Crystal record: YLuH4S4Cl2 (Pm)

YLuH4S4Cl2 was modelled from LuH2O2Cl (P21/m) by replacing O by S, then replacing 50% of the Lu by Y in an ordered pattern.

How was it computed?
Structure relaxed by r2SCAN in our DFT code. Also run on that structure: the hybrid HSE06 (VASP). Relaxed separately: PBEsol (our DFT code).

Computing times, on virtual CPUs of a shared AMD EPYC server
Method | k-points | One run
r2SCAN (our DFT code) | 4×7×4 | 82 s on 1 CPU
PBEsol (our DFT code) | 4×7×4 | 40 s on 1 CPU
r2SCAN+rVV10 (our DFT code) | 4×7×4 | 49 s on 1 CPU
DD-RSH-CAM (VASP) | 2×4×2 | not given
HSE06 (VASP) | 2×4×2 | not given
One run is the wall time to compute the 12-atom cell from scratch, at fixed geometry with those k-points, plus any analysis of its bands, orbitals and charges, which differs between methods. One run of DD-RSH-CAM (VASP) leaves out the run for its permittivity.

The formation energy's elemental references include the S8 molecule.

Where are the atoms?
The crystal is monoclinic (Pm). Its primitive cell in POSCAR format:
YLuH4S4Cl2
1.0
7.9615 0 0.2399
0 3.8306 0
-1.9074 0 7.2448
H S Cl Y Lu
4 4 2 1 1
Direct
0.1172 0.75 0.8445
0.8757 0.25 0.1538
0.6575 0.75 0.2358
0.3497 0.25 0.7708
0.0369 0.75 0.6662
0.9566 0.25 0.332
0.6014 0.75 0.3918
0.4042 0.25 0.6138
0.7318 0.75 0.8722
0.2694 0.25 0.1214
0.2264 0.75 0.3725
0.773 0.25 0.6252

What does the calculation predict?
Property | r2SCAN | HSE06 | PBEsol
Band gap (eV) | 2.68 | 3.36 | 2.01
Formation energy (eV/atom) | −1.316 | n/a | −1.194
Volume per atom (Å³) | 18.56 | n/a | 17.55
Mean static permittivity | 7.1 | n/a | 8.4
Harmonic-mean electron mass (m_e) | 0.756 | n/a | 0.691

In r2SCAN the gap is direct; the valence edge is mainly S p; the conduction edge is mainly Y d and Lu d. The hybrid DD-RSH-CAM in the program VASP disagrees on the band gap, giving 4.34 eV.

What is known of its stability?
At 0 K, r2SCAN finds no imaginary vibration at the zone centre, though PBEsol finds almost no stiffness against one strain.